Relaxed structures: SnSiGe2

In SnSiGe2, one Sn atom in 8 (site 1 of 2) was replaced by Sb or Pb. All runs used one cell of 32 atoms, in which the atoms and the lattice relaxed.

SnSiGe2 (Pmc21), relaxed in r2SCAN:
{"group": "Pmc2_1", "cell": {"a": 4.123, "b": 8.273, "c": 11.634}, "sites": [["Ge", "2a", 0, 0.265, 0.1184], ["Ge", "2a", 0, 0.2688, 0.6311], ["Ge", "2b", 0.5, 0.0157, 0.8626], ["Ge", "2b", 0.5, 0.4901, 0.8861], ["Si", "2a", 0, 0.4983, 0.0011], ["Si", "2b", 0.5, 0.2627, 0.7509], ["Sn", "2a", 0, 0.0011, 0.4993], ["Sn", "2b", 0.5, 0.257, 0.2506]]}

SnSiGe2 (Pmc21), relaxed in PBEsol:
{"group": "Pmc2_1", "cell": {"a": 4.117, "b": 8.261, "c": 11.613}, "sites": [["Ge", "2a", 0, 0.0158, 0.8623], ["Ge", "2a", 0, 0.4899, 0.8864], ["Ge", "2b", 0.5, 0.2648, 0.1179], ["Ge", "2b", 0.5, 0.2692, 0.6314], ["Si", "2a", 0, 0.2633, 0.7507], ["Si", "2b", 0.5, 0.4987, 0.001], ["Sn", "2a", 0, 0.2573, 0.2508], ["Sn", "2b", 0.5, 0.0021, 0.4995]]}

SnSiGe2 (Pmc21), relaxed in HSE06:
{"group": "Pmc2_1", "cell": {"a": 4.12, "b": 8.265, "c": 11.667}, "sites": [["Ge", "2a", 0, 0.0153, 0.8629], ["Ge", "2a", 0, 0.4904, 0.886], ["Ge", "2b", 0.5, 0.2649, 0.1185], ["Ge", "2b", 0.5, 0.2685, 0.631], ["Si", "2a", 0, 0.2627, 0.7508], ["Si", "2b", 0.5, 0.4985, 0.001], ["Sn", "2a", 0, 0.2571, 0.2505], ["Sn", "2b", 0.5, 0.0011, 0.4993]]}

Sb substituting for Sn (site 1 of 2) in SnSiGe2 (Pmc21), 1 in 8, relaxed in r2SCAN:
32
Lattice="8.2728 0 0 0 -8.3187 0.0242 -4.1364 0.0342 -11.6108" pbc="T T T"
Si 4.136 -4.112 -11.574
Sb 4.136 0.024 -11.607
Ge -2.061 -4.049 -10.277
Ge 2.061 -4.049 -10.277
Ge -2.04 -0.121 -9.99
Ge 2.04 -0.121 -9.99
Sn -2.084 -6.147 -8.697
Sn 2.084 -6.147 -8.697
Si -2.076 -2.179 -8.699
Si 2.076 -2.179 -8.699
Ge 0 -2.22 -7.326
Ge 4.136 -2.217 -7.313
Ge 0 -6.111 -7.173
Ge 4.136 -6.094 -7.14
Si 0 -4.161 -5.82
Si 4.136 -4.144 -5.799
Sn 0 0.004 -5.8
Sn 4.136 0.008 -5.783
Ge 2.059 -4.227 -4.481
Ge 6.214 -4.227 -4.481
Ge 2.06 -8.162 -4.178
Ge 6.213 -8.162 -4.178
Si 2.072 -6.103 -2.901
Si 6.201 -6.103 -2.901
Sn 2.075 -2.119 -2.913
Sn 6.198 -2.119 -2.913
Ge 4.136 -6.063 -1.516
Ge 0 -6.006 -1.535
Ge 0 -2.26 -1.379
Ge 4.136 -2.217 -1.369
Sn 4.136 -8.304 -0.005
Si 4.136 -4.146 0.003

Sb substituting for Sn (site 1 of 2) in SnSiGe2 (Pmc21), 1 in 8, relaxed in PBEsol:
32
Lattice="8.265 0 0 0 -8.3022 0.0211 -4.1325 0.0299 -11.5782" pbc="T T T"
Sb 4.133 0.027 -11.572
Si 4.133 -4.111 -11.539
Ge -2.059 -4.041 -10.252
Ge 2.059 -4.041 -10.252
Ge -2.035 -0.122 -9.959
Ge 2.035 -0.122 -9.959
Sn -2.085 -6.134 -8.674
Sn 2.085 -6.134 -8.674
Si -2.076 -2.18 -8.673
Si 2.076 -2.18 -8.673
Ge 0 -2.218 -7.312
Ge 4.133 -2.218 -7.294
Ge 0 -6.104 -7.156
Ge 4.133 -6.085 -7.116
Si 0 -4.153 -5.807
Si 4.133 -4.135 -5.776
Sn 0 -0.005 -5.787
Sn 4.133 0 -5.769
Ge 2.053 -4.222 -4.471
Ge 6.212 -4.222 -4.471
Ge 2.058 -8.146 -4.172
Ge 6.207 -8.146 -4.172
Si 2.071 -6.093 -2.893
Si 6.194 -6.093 -2.893
Sn 2.074 -2.115 -2.908
Sn 6.191 -2.115 -2.908
Ge 4.133 -6.051 -1.517
Ge 0 -6.002 -1.534
Ge 0 -2.251 -1.377
Ge 4.133 -2.214 -1.365
Sn 4.133 -8.284 -0.012
Si 4.133 -4.144 0.004

Sb substituting for Sn (site 1 of 2) in SnSiGe2 (Pmc21), 1 in 8, relaxed in HSE06:
32
Lattice="8.2694 0 0 0 -8.3053 0.0153 -4.1347 0.0217 -11.631" pbc="T T T"
Si 4.135 -4.12 -11.589
Ge -2.057 -4.05 -10.294
Ge 2.057 -4.05 -10.294
Ge -2.04 -0.127 -10.016
Ge 2.04 -0.127 -10.016
Sn -2.083 -6.147 -8.719
Sn 2.083 -6.147 -8.719
Si -2.071 -2.182 -8.715
Si 2.071 -2.182 -8.715
Ge 0 -2.215 -7.341
Ge 4.135 -2.215 -7.33
Ge 0 -6.11 -7.197
Ge 4.135 -6.097 -7.163
Si 0 -4.161 -5.833
Si 4.135 -4.146 -5.816
Sn 0 0 -5.806
Sn 4.135 0 -5.79
Ge 2.061 -4.226 -4.494
Ge 6.209 -4.226 -4.494
Ge 2.06 -8.156 -4.194
Ge 6.21 -8.156 -4.194
Si 2.072 -6.095 -2.909
Si 6.197 -6.095 -2.909
Sn 2.073 -2.126 -2.92
Sn 6.197 -2.126 -2.92
Ge 4.135 -6.053 -1.523
Ge 0 -5.99 -1.539
Ge 0 -2.266 -1.384
Ge 4.135 -2.217 -1.379
Sn 4.135 -8.296 -0.019
Si 4.135 -4.139 0.004
Sb 0 -0.013 -0.005

Pb substituting for Sn (site 1 of 2) in SnSiGe2 (Pmc21), 1 in 8, relaxed in r2SCAN:
32
Lattice="8.2579 0 0 0 -8.2911 0.0063 -4.1289 0.0089 -11.667" pbc="T T T"
Sn 0 -8.272 -11.65
Ge -2.063 -4.059 -10.335
Ge 2.063 -4.059 -10.335
Ge -2.029 -0.13 -10.029
Ge 2.029 -0.13 -10.029
Sn -2.057 -6.152 -8.746
Sn 2.057 -6.152 -8.746
Si -2.057 -2.181 -8.748
Si 2.057 -2.181 -8.748
Ge 4.129 -2.223 -7.364
Ge 0 -2.236 -7.347
Ge 0 -6.081 -7.193
Ge 4.129 -6.095 -7.215
Si 4.129 -4.156 -5.861
Si 0 -4.154 -5.826
Sn 0 -0.006 -5.827
Sn 4.129 -0.005 -5.825
Ge 2.078 -4.223 -4.51
Ge 6.18 -4.223 -4.51
Ge 2.063 -8.157 -4.223
Ge 6.194 -8.157 -4.223
Si 2.073 -6.101 -2.933
Si 6.185 -6.101 -2.933
Sn 2.074 -2.131 -2.93
Sn 6.184 -2.131 -2.93
Ge 0 -6.016 -1.564
Ge 4.129 -6.061 -1.523
Ge 0 -2.231 -1.409
Ge 4.129 -2.195 -1.373
Pb 0 -8.266 0.005
Si 0 -4.13 -0.012
Si 4.129 -4.131 -0.011

Pb substituting for Sn (site 1 of 2) in SnSiGe2 (Pmc21), 1 in 8, relaxed in PBEsol:
32
Lattice="8.2438 0 0 0 -8.2792 0.0027 -4.1219 0.0038 -11.6434" pbc="T T T"
Sn 0 -8.258 -11.635
Ge -2.06 -4.056 -10.319
Ge 2.06 -4.056 -10.319
Ge -2.025 -0.136 -10.005
Ge 2.025 -0.136 -10.005
Sn -2.052 -6.145 -8.734
Sn 2.052 -6.145 -8.734
Si -2.053 -2.188 -8.729
Si 2.053 -2.188 -8.729
Ge 4.122 -2.225 -7.352
Ge 0 -2.24 -7.333
Ge 0 -6.074 -7.177
Ge 4.122 -6.092 -7.2
Si 4.122 -4.151 -5.851
Si 0 -4.148 -5.811
Sn 0 -0.014 -5.819
Sn 4.122 -0.014 -5.815
Ge 2.076 -4.22 -4.506
Ge 6.168 -4.22 -4.506
Ge 2.059 -8.145 -4.214
Ge 6.185 -8.145 -4.214
Si 2.07 -6.089 -2.928
Si 6.174 -6.089 -2.928
Sn 2.072 -2.132 -2.929
Sn 6.172 -2.132 -2.929
Ge 0 -6.002 -1.565
Ge 4.122 -6.048 -1.524
Ge 0 -2.228 -1.405
Ge 4.122 -2.19 -1.367
Pb 0 -8.249 -0.005
Si 0 -4.127 -0.01
Si 4.122 -4.128 -0.01

Pb substituting for Sn (site 1 of 2) in SnSiGe2 (Pmc21), 1 in 8, relaxed in HSE06:
32
Lattice="8.2518 0 0 0 -8.2753 -0.0018 -4.1259 -0.0026 -11.6847" pbc="T T T"
Sn 0 -8.271 -11.675
Pb 4.126 -8.259 -11.683
Ge -2.062 -4.063 -10.352
Ge 2.062 -4.063 -10.352
Ge -2.029 -0.131 -10.053
Ge 2.029 -0.131 -10.053
Sn -2.055 -6.147 -8.762
Sn 2.055 -6.147 -8.762
Si -2.057 -2.184 -8.765
Si 2.057 -2.184 -8.765
Ge 0 -2.233 -7.358
Ge 4.126 -2.222 -7.374
Ge 0 -6.075 -7.218
Ge 4.126 -6.089 -7.238
Si 4.126 -4.156 -5.87
Si 0 -4.152 -5.838
Sn 0 -0.009 -5.834
Sn 4.126 -0.009 -5.833
Ge 2.075 -4.216 -4.517
Ge 6.177 -4.216 -4.517
Ge 2.062 -8.151 -4.245
Ge 6.19 -8.151 -4.245
Si 2.071 -6.098 -2.942
Si 6.181 -6.098 -2.942
Sn 2.073 -2.131 -2.933
Sn 6.179 -2.131 -2.933
Ge 0 -6.014 -1.565
Ge 4.126 -6.054 -1.528
Ge 0 -2.223 -1.419
Ge 4.126 -2.191 -1.385
Si 0 -4.123 -0.013
Si 4.126 -4.124 -0.012
